Computed properties of ZnPbAl (P4mm)

ZnPbAl was derived from ZnGaAl (P4mm; itself made from CuGa2 by substitution) by replacing Ga by Li, then replacing Li by Pb.

Structure relaxed by PBEsol in the program VASP. Relaxed separately: the machine-learned potential SevenNet-0 and PBE (GPAW).

Computing times, on virtual CPUs of a shared server
Method | k-points | One run
PBEsol (VASP) | 12×12×5 | not given
PBE (GPAW) | 12×12×5 | 58 s on 2 CPUs
revTPSS (VASP) | 12×12×5 | not given
SevenNet-0 | n/a | under 1 s on 1 CPU
One run is the wall time to compute the 3-atom cell from scratch, at fixed geometry with those k-points, plus any analysis of its bands, orbitals and charges, which differs between methods.

A machine-learned potential finds that this structure, once disturbed, distorts and gains at least 92 meV per atom. The density of states is a broadened average over interpolated bands, and can be 20% or more from the value at the Fermi level itself. The Fermi velocity is from interpolated bands, which at times puts it 10 to 20% too low.

The crystal is tetragonal (P4mm). Its primitive cell in JSON:
{"lattice_angstrom": [[3.1467, 0.0, 0.0], [0.0, 3.1467, 0.0], [0.0, 0.0, 6.6857]], "species": ["Al", "Zn", "Pb"], "fractional": [[0.5, 0.5, 0.2628], [0.0, 0.0, 0.0371], [0.5, 0.5, 0.7001]]}

At 0 K, PBEsol finds almost no stiffness against one strain. In PBEsol it is unstable against its elements.

Property | PBEsol | SevenNet-0 | PBE
Formation energy (eV/atom) | 0.231 | 0.152 | 0.217
Volume per atom (Å³) | 22.07 | 22.95 | 23.22
Density of states at E_F (states/eV per atom) | 0.44 | n/a | 0.45
Highest phonon at Γ (cm⁻¹) | 222 | 204 | n/a
Mean Fermi velocity (10⁵ m/s) | 10.0 | n/a | 9.8

It has no band gap in PBEsol. With 17×17×7 k-points in place of 12×12×5, PBEsol gives a density of states at E_F of 0.40 states/eV per atom and a mean Fermi velocity of 11.2 × 10⁵ m/s.